Crystal record: B5PN2Sb2 (Imm2)

B5PN2Sb2 was modelled from B5PAs2Sb2 (Imm2; itself made from BAs by substitution) by replacing As by N.

The geometry is from r2SCAN (VASP, 520 eV cutoff) under symmetry constraints. Values from PBEsol (VASP) and the machine-learned potential PET-OMAD-S follow a separate relaxation.

Computing times, on virtual CPUs of a shared Intel Xeon server
Method | k-points | One run
r2SCAN (VASP) | 10×10×10 | 4.9 min on 2 CPUs
PBEsol (VASP) | 10×10×10 | 4.7 min on 1 CPU
mBEEF (VASP) | 10×10×10 | 4.2 min on 2 CPUs
HSE03 (VASP) | 6×6×6 | 31 min on 16 CPUs
HSE06 (VASP) | 10×10×10 | 89 min on 16 CPUs
PET-OMAD-S | n/a | under 1 s on 1 CPU
One run is the wall time to compute the 10-atom cell from scratch, at fixed geometry with those k-points, plus any analysis of its bands, orbitals and charges, which differs between methods. HSE06 (VASP) takes its exact exchange from every second k-point along each axis.

A machine-learned potential finds that this structure, once disturbed, distorts and gains at least 337 meV per atom. The formation energy's elemental references include orthorhombic P. The density of states is a broadened average over interpolated bands, and can be 20% or more from the value at the Fermi level itself.

data_B5PN2Sb2
_symmetry_space_group_name_H-M 'Imm2'
_symmetry_Int_Tables_number 44
_cell_length_a 3.173
_cell_length_b 3.184
_cell_length_c 22.842
_cell_angle_alpha 90
_cell_angle_beta 90
_cell_angle_gamma 90
loop_
_atom_site_label
_atom_site_fract_x
_atom_site_fract_y
_atom_site_fract_z
B1 0 0.5 0.1333
B2 0.5 0 0.263
B3 0 0.5 0.3594
B4 0.5 0 0.4322
B5 0.5 0 0.062
P1 0 0 0.81
N1 0 0 0.5979
N2 0 0 0.3966
Sb1 0 0 0.9972
Sb2 0 0 0.1984

Formation energy (eV/atom): r2SCAN gives 0.453, PBEsol gives 0.407, PET-OMAD-S gives 0.342
Volume per atom (Å³): r2SCAN gives 11.54, PBEsol gives 11.33, PET-OMAD-S gives 11.30
Density of states at E_F (states/eV per atom): r2SCAN gives 0.07, PBEsol gives 0.11

It has no band gap in r2SCAN, and the states at the Fermi level are mainly B p and Sb p. It has none in HSE06 either.

At 0 K, PET-OMAD-S finds it unstable, with imaginary vibration at the zone centre (down to 131i cm⁻¹). In r2SCAN it is unstable against its elements.